Relaxed structures: In6N2P3Sb

One point defect at a time was put into In6N2P3Sb: N vacancy (site 1 of 2); N vacancy (site 2 of 2); In-on-P antisite (site 1 of 3). The perfect cell has 24 atoms. Its lattice was held, and the atoms relaxed.

A neutral N vacancy (site 1 of 2) in In6N2P3Sb (Pm), 24-atom cell, relaxed in r2SCAN:
23
Lattice="-5.6859 -3.9849 0.015 5.6859 -3.9849 -0.015 -0.0315 3.9849 12.2533" pbc="T T T"
In 0.247 -0.296 0.003
N 1.557 -2.007 0.249
In 0.589 -3.985 0.523
P 4.497 -3.717 2.013
P -1.533 -3.621 2.045
In 2.794 -1.775 2.071
In -3.068 -1.549 2.203
N 1.466 -1.916 3.879
In 0.209 -3.817 3.971
In 0.414 0.149 3.976
N -4.252 -1.771 4.075
In 2.698 -2.037 5.692
P -1.532 -3.975 5.824
In -2.963 -1.886 5.847
P -1.325 0.041 5.853
In -0.246 -4.175 7.947
P 1.349 -2.205 7.953
In 0.003 -0.07 7.984
P -4.178 -2.021 8.161
Sb 3.95 -0.623 10.283
In 1.809 -2.525 10.539
Sb -1.192 -0.019 10.489
In -3.088 -2.114 10.606

A neutral N vacancy (site 1 of 2) in In6N2P3Sb (Pm), 24-atom cell, relaxed in PBEsol:
23
Lattice="-5.6755 -3.9458 0.0159 5.6755 -3.9458 -0.0159 -0.0334 3.9458 12.2159" pbc="T T T"
In 0.19 -0.362 0.015
N 1.566 -2.003 0.25
In 0.619 -3.993 0.48
P 4.475 -3.7 2.019
P -1.495 -3.611 2.006
In 2.787 -1.766 2.068
In -3.045 -1.572 2.2
In 0.219 -3.786 3.941
N 1.467 -1.897 3.869
In 0.414 0.137 3.967
N -4.24 -1.768 4.053
In 2.692 -2.006 5.682
P -1.511 -3.927 5.796
In -2.957 -1.864 5.829
P -1.32 0.048 5.834
In -0.218 -4.113 7.911
P 1.377 -2.155 7.958
In -0.008 -0.056 7.964
P -4.153 -1.994 8.141
Sb 3.929 -0.65 10.215
Sb -1.217 0.08 10.456
In 1.68 -2.443 10.581
In -3.061 -2.064 10.573

A neutral N vacancy (site 2 of 2) in In6N2P3Sb (Pm), 24-atom cell, relaxed in r2SCAN:
23
Lattice="-5.6859 -3.9849 0.015 5.6859 -3.9849 -0.015 -0.0315 3.9849 12.2533" pbc="T T T"
N 1.488 -5.977 0.171
In -5.308 -3.964 0.317
In 0.378 -4.006 0.302
N 1.417 -1.992 0.307
In -2.616 -1.992 1.646
In 2.693 -1.992 2.116
P -1.298 -4.048 2.208
P 4.388 -3.922 2.193
N 1.525 -1.992 3.993
In 0.372 -3.853 4.203
In 0.372 -0.132 4.203
In -3.433 -1.992 5.625
In 2.857 -1.992 5.769
P -1.559 -3.813 5.875
P -1.559 -0.172 5.875
In -0.181 -3.94 7.95
In -0.181 -0.045 7.95
P 1.43 -1.992 8.008
P -4.381 -1.992 8.119
In 2.383 -1.992 10.398
Sb -1.42 -0.041 10.403
Sb 4.266 0.041 10.388
In -3.387 -1.992 10.567

A neutral N vacancy (site 2 of 2) in In6N2P3Sb (Pm), 24-atom cell, relaxed in PBEsol:
23
Lattice="-5.6755 -3.9458 0.0159 5.6755 -3.9458 -0.0159 -0.0334 3.9458 12.2159" pbc="T T T"
N 1.479 -5.919 0.186
In 0.367 -3.964 0.313
In -5.309 -3.928 0.329
N 1.414 -1.973 0.306
In -2.652 -1.973 1.703
In 2.694 -1.973 2.104
P -1.294 -4.008 2.217
P 4.382 -3.884 2.201
N 1.536 -1.973 3.977
In 0.383 -3.821 4.187
In 0.383 -0.125 4.187
In -3.45 -1.973 5.582
In 2.869 -1.973 5.745
P -1.553 -3.753 5.84
P -1.553 -0.193 5.84
In -0.183 -3.89 7.911
In -0.183 -0.055 7.911
P 1.453 -1.973 7.983
P -4.372 -1.973 8.076
Sb 4.27 0.05 10.349
In 2.365 -1.973 10.385
Sb -1.406 -0.05 10.365
In -3.412 -1.973 10.526

A neutral In-on-P antisite (site 1 of 3) in In6N2P3Sb (Pm), 24-atom cell, relaxed in r2SCAN:
24
Lattice="-5.6859 -3.9849 0.015 5.6859 -3.9849 -0.015 -0.0315 3.9849 12.2533" pbc="T T T"
N 1.4 -5.972 0.273
In -5.352 -3.985 0.328
In 0.324 -3.985 0.281
N 1.4 -1.997 0.273
In 2.711 -1.979 2.047
P -1.425 -3.985 2.108
P 4.24 -3.985 2.09
In -2.975 -2.006 2.062
N -4.287 -2.017 3.823
N 1.399 -1.968 3.808
In 0.388 -3.985 3.918
In 0.302 0 3.939
In 2.52 -2.059 5.679
In -3.166 -1.926 5.694
P -1.444 0 5.826
In -1.391 -3.985 5.985
In -0.118 0 7.947
P 1.521 -1.921 8.141
In 0.132 -3.985 8.165
P -4.165 -2.064 8.156
Sb -1.423 0 10.359
Sb 4.299 0 10.408
In -3.289 -2.01 10.627
In 2.397 -1.974 10.612

A neutral In-on-P antisite (site 1 of 3) in In6N2P3Sb (Pm), 24-atom cell, relaxed in PBEsol:
24
Lattice="-5.6755 -3.9458 0.0159 5.6755 -3.9458 -0.0159 -0.0334 3.9458 12.2159" pbc="T T T"
N 1.39 -5.911 0.281
In -5.346 -3.946 0.336
In 0.314 -3.946 0.29
N 1.39 -1.98 0.281
In 2.699 -1.963 2.043
P -1.434 -3.946 2.104
P 4.23 -3.946 2.085
In -2.977 -1.983 2.059
N -4.29 -1.992 3.81
N 1.386 -1.954 3.794
In 0.373 -3.946 3.896
In 0.299 0 3.925
In 2.506 -2.044 5.653
In -3.169 -1.901 5.669
P -1.439 0 5.799
In -1.389 -3.946 5.98
In -0.12 0 7.91
In 0.171 -3.946 8.131
P -4.125 -2.063 8.132
P 1.551 -1.883 8.116
Sb -1.413 0 10.323
Sb 4.31 0 10.364
In -3.301 -1.997 10.604
In 2.375 -1.949 10.589
